Computed properties of CdMg3S3Se (R3m)

This crystal was derived from CdZn3S3Se (R3m; itself made from CdZn3S4 by substitution) by replacing Zn by Mg.

How was it computed?
Structure relaxed by r2SCAN in the program VASP. Also run on that structure: the hybrid HSE06 (VASP). Relaxed separately: PBEsol (VASP) and the machine-learned potential PET-OMAD-S.

Computing times, on virtual CPUs of a shared Intel Xeon server
Method | k-points | One run
r2SCAN (VASP) | 5×5×5 | not given
r2SCAN (GPAW) | 5×5×5 | 4.1 min on 2 CPUs
PBEsol (VASP) | 5×5×5 | not given
r2SCAN+rVV10 (VASP) | 5×5×5 | not given
HSE06 (VASP) | 3×3×3 | not given
PET-OMAD-S | n/a | under 1 s on 1 CPU
One run is the wall time to compute the 8-atom cell from scratch, at fixed geometry with those k-points, plus any analysis of its bands, orbitals and charges, which differs between methods.

The formation energy's elemental references include the S8 molecule.

Where are the atoms?
{"space_group": "R3m (No. 160, hexagonal axes)", "abc_angstrom": [8.177, 8.177, 9.989], "angles": [90, 90, 120], "sites": [["S", "9b", 0.0092, 0.5046, 0.2475], ["Mg", "9b", 0.5045, 0.009, 0.0017], ["Se", "3a", 0, 0, 0.2573], ["Cd", "3a", 0, 0, 0.995]]}

Mg has 3 S at 2.46 and 1 Se at 2.55 Å; Cd has 3 S at 2.56 and 1 Se at 2.62 Å.

What is known of its stability?
At 0 K, PBEsol finds no imaginary vibration at the zone centre.

What does the calculation predict?
Property | r2SCAN | HSE06 | PBEsol | PET-OMAD-S
Band gap (eV) | 2.94 | 3.41 | 2.30 | n/a
Formation energy (eV/atom) | −1.397 | n/a | −1.169 | −1.175
Volume per atom (Å³) | 24.10 | n/a | 23.90 | 23.90
Bulk modulus (GPa) | n/a | n/a | n/a | 54
Harmonic-mean electron mass (m_e) | 0.246 | n/a | 0.215 | n/a
Harmonic-mean hole mass (m_e) | 0.63 | n/a | 0.56 | n/a

In r2SCAN the gap is direct; the valence edge is mainly S p and Se p; the conduction edge is mainly S s and Cd s.